Ca2Cu4Se3S (Cm)

This crystal was modelled from CaCu2S2 (P-3m1) by replacing 75% of the S by Se in an ordered pattern.

HSE06: hybrid DFT (our DFT code), gave the structure
r2SCAN: meta-GGA DFT (our DFT code), relaxed for itself
PBEsol+U: plane-wave DFT (VASP; U = 7 eV on Cu d), at the HSE06 geometry

Computing times, on virtual CPUs of a shared AMD EPYC server
Method | k-points | One run
HSE06 (our DFT code) | 4×4×4 | 2.5 min on 2 CPUs
r2SCAN (our DFT code) | 7×7×7 | 3.8 min on 1 CPU
PBEsol+U (VASP) | 7×7×7 | not given
r2SCAN-L (VASP) | 7×7×7 | not given
r2SCAN+rVV10 (our DFT code) | 7×7×7 | 1.7 min on 2 CPUs
DD-RSH-CAM (our DFT code) | 4×4×4 | 1.9 min on 2 CPUs
One run is the wall time to compute the 10-atom cell from scratch, at fixed geometry with those k-points, plus any analysis of its bands, orbitals and charges, which differs between methods. One run of DD-RSH-CAM (our DFT code) leaves out the run for its permittivity. Semilocal runs correct the energies, forces and stresses of HSE06 (our DFT code) for a coarse k-mesh, and a single run's time leaves them out.

The formation energy's elemental references include the S8 molecule. The HSE06 k-mesh is coarse, which can put its gap about 0.05 eV off.

The crystal is monoclinic (Cm). Its primitive cell in extended XYZ format, in Å:
10
Lattice="-4.0692 0 0 0 7.0526 0.0086 2.0346 -3.5345 -6.7338" pbc="T T T"
Se -2.035 5.893 -1.696
Se 0 2.335 -1.707
Se 0 -2.364 -4.982
S -2.035 1.17 -5.023
Ca -2.035 3.494 -6.683
Ca 0 0.012 -6.689
Cu -2.035 -1.081 -4.228
Cu 0 2.238 -4.235
Cu 0 4.694 -2.479
Cu -2.035 1.192 -2.634

Property | HSE06 | r2SCAN | PBEsol+U
Band gap (eV) | 1.92 | 1.24 | 1.30
Formation energy (eV/atom) | −1.054 | −1.006 | n/a
Volume per atom (Å³) | 19.31 | 18.91 | n/a
Harmonic-mean electron mass (m_e) | n/a | 0.168 | n/a
Harmonic-mean hole mass (m_e) | n/a | 0.37 | n/a

In HSE06 the gap is direct in this ordered cell. Local-orbital PBEsol in the program CP2K disagrees on the band gap, giving 0.49 eV. The hybrid DD-RSH-CAM in our DFT code disagrees on the band gap, giving 2.42 eV.

At 0 K, HSE06 finds no imaginary vibration at the zone centre. Its HSE06 energy of mixing from CaCu2S2 and CaCu2Se2 in the P-3m1 structure is +5 meV/atom.